Relaxed structures: TaNb4CN4

In TaNb4CN4, every Ta atom was replaced by Ti or Mo. Each began in the structure of TaNb4CN4, and the atoms and the lattice relaxed within its symmetry.

TaNb4CN4 (P3m1), relaxed in r2SCAN:
{"group": "P3m1", "cell": {"a": 2.969, "c": 14.356}, "sites": [["C", "1a", 0, 0, 0.8], ["N", "1a", 0, 0, 0.0035], ["N", "1a", 0, 0, 0.1995], ["N", "1a", 0, 0, 0.3995], ["N", "1a", 0, 0, 0.5974], ["Nb", "1b", "1/3", "2/3", 0.3002], ["Nb", "1b", "1/3", "2/3", 0.5001], ["Nb", "1b", "1/3", "2/3", 0.701], ["Nb", "1b", "1/3", "2/3", 0.8988], ["Ta", "1b", "1/3", "2/3", 0.1]]}

TaNb4CN4 (P3m1), relaxed in PBEsol:
{"group": "P3m1", "cell": {"a": 2.951, "c": 14.272}, "sites": [["C", "1a", 0, 0, 0.7999], ["N", "1a", 0, 0, 0.0032], ["N", "1a", 0, 0, 0.1998], ["N", "1a", 0, 0, 0.3997], ["N", "1a", 0, 0, 0.5974], ["Nb", "1b", "1/3", "2/3", 0.3003], ["Nb", "1b", "1/3", "2/3", 0.5001], ["Nb", "1b", "1/3", "2/3", 0.7006], ["Nb", "1b", "1/3", "2/3", 0.899], ["Ta", "1b", "1/3", "2/3", 0.1001]]}

TiNb4CN4 (P3m1), relaxed in PBEsol:
{"group": "P3m1", "cell": {"a": 2.944, "c": 14.069}, "sites": [["C", "1a", 0, 0, 0.8022], ["N", "1a", 0, 0, 0.0062], ["N", "1a", 0, 0, 0.1972], ["N", "1a", 0, 0, 0.3972], ["N", "1a", 0, 0, 0.5973], ["Nb", "1b", "1/3", "2/3", 0.2957], ["Nb", "1b", "1/3", "2/3", 0.4985], ["Nb", "1b", "1/3", "2/3", 0.7021], ["Nb", "1b", "1/3", "2/3", 0.9037], ["Ti", "1b", "1/3", "2/3", 0.0999]]}

MoNb4CN4 (P3m1), relaxed in PBEsol:
{"group": "P3m1", "cell": {"a": 2.936, "c": 14.21}, "sites": [["C", "1a", 0, 0, 0.8014], ["Mo", "1b", "1/3", "2/3", 0.1003], ["N", "1a", 0, 0, 0.0071], ["N", "1a", 0, 0, 0.1977], ["N", "1a", 0, 0, 0.3975], ["N", "1a", 0, 0, 0.5971], ["Nb", "1b", "1/3", "2/3", 0.2982], ["Nb", "1b", "1/3", "2/3", 0.4992], ["Nb", "1b", "1/3", "2/3", 0.7008], ["Nb", "1b", "1/3", "2/3", 0.9007]]}
